Cubic CaThF6 from first principles

The starting structure is a calculated one from the Alexandria database (agm002209928).

How was it computed?
The geometry is from r2SCAN (500 eV cutoff) under symmetry constraints. Values from the hybrid HSE06, PBEsol and the machine-learned potential PET-MAD-S 1.6 follow a separate relaxation.

Computing times, on virtual CPUs of a shared AMD EPYC server
Method | k-points | One run
r2SCAN | 5×5×5 | 15 s on 1 CPU
PBEsol | 5×5×5 | 13 s on 1 CPU
r2SCAN+D3(BJ) | 5×5×5 | 11 s on 1 CPU
HSE06 | 3×3×3 | 24 s on 1 CPU
HISS | 3×3×3 | 28 s on 1 CPU
PET-MAD-S 1.6 | n/a | under 1 s on 1 CPU
One run is the wall time to compute the 8-atom cell from scratch, at fixed geometry with those k-points, plus any analysis of its bands, orbitals and charges, which differs between methods. Semilocal runs correct the energies, forces and stresses of HSE06 and HISS for a coarse k-mesh, and a single run's time leaves them out.

Spin-orbit coupling is left out of the properties listed below, though the crystal holds Th. The HSE06 k-mesh is coarse, which can put its gap about 0.05 eV off.

Where are the atoms?
The crystal is cubic (Fm-3m). Its primitive cell in POSCAR format:
CaThF6
1.0
0 4.4912 4.4912
4.4912 0 4.4912
4.4912 4.4912 0
F Ca Th
6 1 1
Direct
0.7491 0.2509 0.2509
0.2509 0.7491 0.7491
0.2509 0.7491 0.2509
0.7491 0.2509 0.7491
0.2509 0.2509 0.7491
0.7491 0.7491 0.2509
0 0 0
0.5 0.5 0.5

Ca has 6 F at 2.25 Å; Th has 6 F at 2.24 Å.

What does the calculation predict?
Property | r2SCAN | HSE06 | PBEsol | PET-MAD-S 1.6
Band gap (eV) | 7.75 | 8.89 | 7.10 | n/a
Formation energy (eV/atom) | −4.266 | −4.190 | −4.001 | −4.321
Volume per atom (Å³) | 22.65 | 22.74 | 22.36 | 22.54
Mean static permittivity | 5.2 | n/a | 5.3 | n/a
Bulk modulus (GPa) | n/a | 53 | 54 | 59
Harmonic-mean electron mass (m_e) | 0.662 | 0.658 | 0.658 | n/a
Harmonic-mean hole mass (m_e) | n/a | 1.89 | n/a | n/a

In r2SCAN the gap is indirect; the valence edge is mainly F p.

What is known of its stability?
At 0 K, r2SCAN finds no imaginary vibration at the zone centre, though r2SCAN+D3(BJ) in a DFT program finds a vibration that is very soft or unstable.